Relaxed structures: Pd2TeSe3

One point defect at a time was put into Pd2TeSe3: Se vacancy (site 2 of 3); Pd vacancy (next to 4 Se); Pd-on-Te antisite. The perfect cell has 24 atoms. Its lattice was held, and the atoms relaxed.

Pd2TeSe3 (P21), relaxed in PBE (Quantum ESPRESSO):
{"group": "P2_1", "cell": {"a": 6.075, "b": 5.878, "c": 8.636, "beta": 91.92}, "sites": [["Pd", "2a", 0.2397, 0.0175, 0.4991], ["Pd", "2a", 0.2499, 0.4891, 0.0037], ["Se", "2a", 0.1252, 0.8732, 0.919], ["Se", "2a", 0.131, 0.3995, 0.5954], ["Se", "2a", 0.3762, 0.1015, 0.0791], ["Te", "2a", 0.365, 0.6191, 0.3972]]}

A neutral Se vacancy (site 2 of 3) in Pd2TeSe3 (P21), 24-atom cell, relaxed in PBE (Quantum ESPRESSO):
23
Lattice="-6.0737 5.8785 0.1003 -6.0737 -5.8785 0.1003 5.9271 0 8.5346" pbc="T T T"
Se -3.758 0.663 0.574
Se -6.786 2.243 0.636
Se -6.787 -3.621 0.678
Se -9.81 0.659 0.688
Te -3.838 -2.213 3.716
Te -4.121 3.619 3.733
Se -6.986 -0.671 3.76
Pd -1.625 2.912 4.359
Pd -4.761 0.019 4.633
Pd 1.203 0.061 4.665
Pd -1.636 -2.734 5.003
Te -2.093 0.303 5.13
Se 0.59 2.367 5.218
Te -2.41 -5.227 5.332
Se -5.357 2.272 5.553
Se 0.683 -0.675 7.72
Se -2.345 -2.296 7.786
Se -2.359 3.593 7.828
Se -5.392 -0.671 7.864
Pd 4.454 0.006 8.346
Pd 1.408 -2.965 8.404
Pd -1.627 0.029 8.352
Pd 1.418 2.917 8.39

A neutral Pd vacancy (next to 4 Se) in Pd2TeSe3 (P21), 24-atom cell, relaxed in PBE (Quantum ESPRESSO):
23
Lattice="-6.0737 5.8785 0.1003 -6.0737 -5.8785 0.1003 5.9271 0 8.5346" pbc="T T T"
Se -6.78 -3.681 0.523
Se -3.774 0.623 0.491
Se -6.806 2.263 0.612
Se -9.832 0.655 0.672
Te -3.953 3.62 3.647
Te -3.937 -2.291 3.669
Se -0.885 -0.636 3.695
Se -6.972 -0.617 3.759
Pd -1.571 -2.848 4.631
Pd 1.335 0.046 4.552
Pd -4.736 0.057 4.559
Pd -1.578 3.039 4.563
Se 0.675 2.335 5.319
Te -2.32 -5.233 5.434
Te -2.349 0.683 5.393
Se -5.371 2.322 5.394
Se -2.355 -2.321 7.827
Se 0.651 -0.766 7.817
Se -5.357 -0.678 7.872
Se -2.435 3.553 7.889
Pd 4.43 -0.007 8.173
Pd -1.636 0.002 8.409
Pd 1.397 2.888 8.354

A neutral Pd-on-Te antisite in Pd2TeSe3 (P21), 24-atom cell, relaxed in PBE (Quantum ESPRESSO):
24
Lattice="-6.0737 5.8785 0.1003 -6.0737 -5.8785 0.1003 5.9271 0 8.5346" pbc="T T T"
Pd -4.642 -3.118 0.333
Pd -1.587 -0.237 0.285
Pd -7.685 -0.217 0.382
Pd -4.645 2.749 0.503
Se -6.947 -3.798 0.996
Se -3.881 0.372 1.06
Se -9.998 0.469 1.071
Se -6.97 2.062 1.099
Pd -3.787 -1.767 2.926
Se -0.936 -0.539 3.315
Te -3.852 3.616 3.411
Se -6.733 -0.484 3.53
Pd 1.483 0.252 3.618
Pd -1.355 3.139 4.102
Pd -1.54 -2.757 4.168
Pd -4.576 0.258 4.447
Se -4.946 -3.226 4.484
Te -2.37 -5.093 4.966
Te -2.109 0.849 5.18
Se -5.415 2.468 5.182
Se -2.554 -2.471 8.206
Se -5.547 -0.921 8.222
Se 0.518 -0.872 8.16
Se -2.498 3.387 8.208
